Relaxed structures: Fe2Ga3Al3

In Fe2Ga3Al3, one Ga atom in 12 (site 2 of 3) was replaced by Li, Ge or In. All runs used one cell of 32 atoms, in which the atoms and the lattice relaxed.

Li substituting for Ga (site 2 of 3) in Fe2Ga3Al3 (P2/m), 1 in 12, relaxed in PBE (GPAW):
{"group": "C2/m", "cell": {"a": 12.581, "b": 12.683, "c": 8.884, "beta": 134.06}, "sites": [["Al", "2a", 0, 0, 0], ["Al", "2b", 0, 0.5, 0], ["Al", "4g", 0, 0.2474, 0], ["Al", "8j", 0.2473, 0.372, 0.3392], ["Al", "8j", 0.2489, 0.3676, 0.6561], ["Fe", "4i", 0.2356, 0.5, 0.133], ["Fe", "4i", 0.2484, 0.5, 0.8435], ["Fe", "8j", 0.0986, 0.2471, 0.3482], ["Ga", "2d", 0, 0.5, 0.5], ["Ga", "4h", 0, 0.2436, 0.5], ["Ga", "8j", 0.0905, 0.3773, 0.8396], ["Ga", "8j", 0.0964, 0.1183, 0.8419], ["Li", "2c", 0, 0, 0.5]]}

Ge substituting for Ga (site 2 of 3) in Fe2Ga3Al3 (P2/m), 1 in 12, spin-polarized, relaxed in PBE (GPAW):
{"group": "C2/m", "cell": {"a": 12.487, "b": 13.051, "c": 8.845, "beta": 134.85}, "sites": [["Al", "2c", 0, 0, 0.5], ["Al", "2d", 0, 0.5, 0.5], ["Al", "4h", 0, 0.2525, 0.5], ["Al", "8j", 0.248, 0.1323, 0.6557], ["Al", "8j", 0.2497, 0.367, 0.6548], ["Fe", "4i", 0.2432, 0, 0.1525], ["Fe", "4i", 0.2492, 0, 0.8453], ["Fe", "8j", 0.0956, 0.2513, 0.3462], ["Ga", "2b", 0, 0.5, 0], ["Ga", "4g", 0, 0.2509, 0], ["Ga", "8j", 0.0924, 0.1211, 0.8362], ["Ga", "8j", 0.0959, 0.3806, 0.8431], ["Ge", "2a", 0, 0, 0]]}

In substituting for Ga (site 2 of 3) in Fe2Ga3Al3 (P2/m), 1 in 12, relaxed in PBE (GPAW):
{"group": "C2/m", "cell": {"a": 12.594, "b": 12.922, "c": 8.889, "beta": 134.32}, "sites": [["Al", "2a", 0, 0, 0], ["Al", "2b", 0, 0.5, 0], ["Al", "4g", 0, 0.2465, 0], ["Al", "8j", 0.2429, 0.366, 0.3338], ["Al", "8j", 0.2495, 0.1313, 0.3464], ["Fe", "4i", 0.2398, 0.5, 0.141], ["Fe", "4i", 0.2481, 0.5, 0.8392], ["Fe", "8j", 0.0952, 0.2479, 0.3452], ["Ga", "2d", 0, 0.5, 0.5], ["Ga", "4h", 0, 0.2502, 0.5], ["Ga", "8j", 0.0901, 0.3804, 0.8411], ["Ga", "8j", 0.1007, 0.1209, 0.8569], ["In", "2c", 0, 0, 0.5]]}
